Relaxed structures: VO2

Biaxial strain was applied to VO2 in the (100) plane. Positive strain is tensile. The atoms and the rest of the lattice relaxed, so that the only stress is the imposed one.

VO2 (C2/m), -1% biaxial strain in the (100) plane, spin-polarized, relaxed in PBE:
{"group": "C2/m", "cell": {"a": 12.101, "b": 3.677, "c": 6.369, "beta": 106.55}, "sites": [["O", "4i", 0.0584, 0.5, 0.3655], ["O", "4i", 0.1353, 0, 0.7035], ["O", "4i", 0.1374, 0.5, 0.0067], ["O", "4i", 0.2344, 0, 0.3448], ["V", "4i", 0.0987, 0.5, 0.7035], ["V", "4i", 0.1966, 0.5, 0.2819]]}

VO2 (C2/m), +1% biaxial strain in the (100) plane, spin-polarized, relaxed in PBE:
{"group": "C2/m", "cell": {"a": 11.876, "b": 3.751, "c": 6.497, "beta": 107.14}, "sites": [["O", "4i", 0.0596, 0.5, 0.3705], ["O", "4i", 0.1348, 0, 0.7044], ["O", "4i", 0.1367, 0.5, 0.0053], ["O", "4i", 0.231, 0, 0.3378], ["V", "4i", 0.1018, 0.5, 0.7029], ["V", "4i", 0.196, 0.5, 0.2757]]}

VO2 (C2/m), +2% biaxial strain in the (100) plane, spin-polarized, relaxed in PBE:
{"group": "C2/m", "cell": {"a": 11.721, "b": 3.788, "c": 6.561, "beta": 107.01}, "sites": [["O", "4i", 0.0609, 0.5, 0.3749], ["O", "4i", 0.1351, 0.5, 0.0028], ["O", "4i", 0.1353, 0, 0.7049], ["O", "4i", 0.2297, 0, 0.3312], ["V", "4i", 0.1035, 0.5, 0.7038], ["V", "4i", 0.1948, 0.5, 0.2705]]}

VO2 (C2/m), +2% biaxial strain in the (100) plane, other dimensions held, spin-polarized, relaxed in PBE:
{"group": "C2/m", "cell": {"a": 12.019, "b": 3.788, "c": 6.562, "beta": 107.27}, "sites": [["O", "4i", 0.059, 0.5, 0.3703], ["O", "4i", 0.1369, 0, 0.7047], ["O", "4i", 0.1371, 0.5, 0.0055], ["O", "4i", 0.2318, 0, 0.3361], ["V", "4i", 0.1019, 0.5, 0.7022], ["V", "4i", 0.1956, 0.5, 0.2741]]}
